Relaxed structures: LiNaNb2O6

In LiNaNb2O6, every O atom was replaced by S or Se. Each began in the structure of LiNaNb2O6, and the atoms and the lattice relaxed within its symmetry.

LiNaNb2O6 (Pmm2), relaxed in PBEsol (VASP):
{"group": "Pmm2", "cell": {"a": 3.909, "b": 7.833, "c": 4.047}, "sites": [["Li", "1a", 0, 0, 0.7319], ["Na", "1b", 0, 0.5, 0.9713], ["Nb", "2h", 0.5, 0.2515, 0.503], ["O", "1c", 0.5, 0, 0.5781], ["O", "1d", 0.5, 0.5, 0.5645], ["O", "2g", 0, 0.2416, 0.5702], ["O", "2h", 0.5, 0.2618, 0.0542]]}

LiNaNb2O6 (Pmm2), relaxed in vdW-DF3-opt2 (Quantum ESPRESSO):
{"group": "Pmm2", "cell": {"a": 3.924, "b": 7.863, "c": 4.082}, "sites": [["Li", "1a", 0, 0, 0.7341], ["Na", "1b", 0, 0.5, 0.9688], ["Nb", "2h", 0.5, 0.2515, 0.5004], ["O", "1c", 0.5, 0, 0.5795], ["O", "1d", 0.5, 0.5, 0.5654], ["O", "2g", 0, 0.2417, 0.5712], ["O", "2h", 0.5, 0.2621, 0.0547]]}

LiNaNb2S6 (Pmm2), unstable to distortion according to a learned potential, relaxed in PBEsol (VASP):
{"group": "Pmm2", "cell": {"a": 4.245, "b": 9.369, "c": 6.175}, "sites": [["Li", "1a", 0, 0, 0.5389], ["Na", "1b", 0, 0.5, 0.9465], ["Nb", "2h", 0.5, 0.2583, 0.4874], ["S", "1c", 0.5, 0, 0.3838], ["S", "1d", 0.5, 0.5, 0.6157], ["S", "2g", 0, 0.2298, 0.6691], ["S", "2h", 0.5, 0.3315, 0.1513]]}

LiNaNb2S6 (Pmm2), unstable to distortion according to a learned potential, relaxed in vdW-DF3-opt2 (Quantum ESPRESSO):
{"group": "Pmm2", "cell": {"a": 4.22, "b": 9.447, "c": 6.119}, "sites": [["Li", "1a", 0, 0, 0.5373], ["Na", "1b", 0, 0.5, 0.9505], ["Nb", "2h", 0.5, 0.2577, 0.4878], ["S", "1c", 0.5, 0, 0.3743], ["S", "1d", 0.5, 0.5, 0.6164], ["S", "2g", 0, 0.2261, 0.6779], ["S", "2h", 0.5, 0.3275, 0.1453]]}

LiNaNb2S6 (Pmm2), unstable to distortion according to a learned potential, relaxed in r2SCAN (our DFT code):
{"group": "Pmm2", "cell": {"a": 4.278, "b": 9.505, "c": 6.281}, "sites": [["Li", "1a", 0, 0, 0.5526], ["Na", "1b", 0, 0.5, 0.9411], ["Nb", "2h", 0.5, 0.2598, 0.4832], ["S", "1c", 0.5, 0, 0.3982], ["S", "1d", 0.5, 0.5, 0.6157], ["S", "2g", 0, 0.232, 0.6629], ["S", "2h", 0.5, 0.3242, 0.1503]]}

LiNaNb2Se6 (Pmm2), unstable to distortion according to a learned potential, relaxed in vdW-DF3-opt2 (Quantum ESPRESSO):
{"group": "Pmm2", "cell": {"a": 4.965, "b": 9.557, "c": 5.893}, "sites": [["Li", "1a", 0, 0, 0.4892], ["Na", "1b", 0, 0.5, 0.001], ["Nb", "2h", 0.5, 0.2544, 0.4833], ["Se", "1c", 0.5, 0, 0.6338], ["Se", "1d", 0.5, 0.5, 0.6624], ["Se", "2g", 0, 0.2664, 0.5817], ["Se", "2h", 0.5, 0.2542, 0.0919]]}

LiNaNb2Se6 (Pmm2), unstable to distortion according to a learned potential, relaxed in r2SCAN (our DFT code):
{"group": "Pmm2", "cell": {"a": 4.974, "b": 9.668, "c": 6.175}, "sites": [["Li", "1a", 0, 0, 0.5364], ["Na", "1b", 0, 0.5, 0.9398], ["Nb", "2h", 0.5, 0.2557, 0.4829], ["Se", "1c", 0.5, 0, 0.6137], ["Se", "1d", 0.5, 0.5, 0.6447], ["Se", "2g", 0, 0.2618, 0.5873], ["Se", "2h", 0.5, 0.2631, 0.1126]]}
